Relaxed structures: Co2ZnSn

In Co2ZnSn, the spins of the Co atoms were started parallel, alternating in sign from one plane of Co to the next, or absent. The atoms, the lattice and the sizes of the moments relaxed in each state.

Co2ZnSn (P4/mmm), spins ferromagnetic, relaxed in PBEsol (VASP):
{"group": "P4/mmm", "cell": {"a": 3.025, "c": 5.669}, "sites": [["Co", "2g", 0, 0, 0.2609], ["Sn", "1c", 0.5, 0.5, 0], ["Zn", "1d", 0.5, 0.5, 0.5]]}

Co2ZnSn (P4/mmm), spins alternating (001) planes, relaxed in PBEsol (VASP):
{"group": "P4/mmm", "cell": {"a": 3.027, "c": 5.674}, "sites": [["Co", "2g", 0, 0, 0.2607], ["Sn", "1c", 0.5, 0.5, 0], ["Zn", "1d", 0.5, 0.5, 0.5]]}

Co2ZnSn (started in P4/mmm), spins alternating (100) planes, relaxed in PBEsol (VASP):
{"group": "Pmmm", "cell": {"a": 3.018, "b": 3.027, "c": 5.683}, "sites": [["Co", "2q", 0, 0, 0.261], ["Sn", "1f", 0.5, 0.5, 0], ["Zn", "1h", 0.5, 0.5, 0.5]]}

Co2ZnSn (P4/mmm), spins alternating (110) planes, relaxed in PBEsol (VASP):
{"group": "P4/mmm", "cell": {"a": 3.021, "c": 5.679}, "sites": [["Co", "2g", 0, 0, 0.2608], ["Sn", "1c", 0.5, 0.5, 0], ["Zn", "1d", 0.5, 0.5, 0.5]]}

Co2ZnSn (P4/mmm), no spin, relaxed in PBEsol (VASP):
{"group": "P4/mmm", "cell": {"a": 3.022, "c": 5.678}, "sites": [["Co", "2g", 0, 0, 0.2608], ["Sn", "1c", 0.5, 0.5, 0], ["Zn", "1d", 0.5, 0.5, 0.5]]}
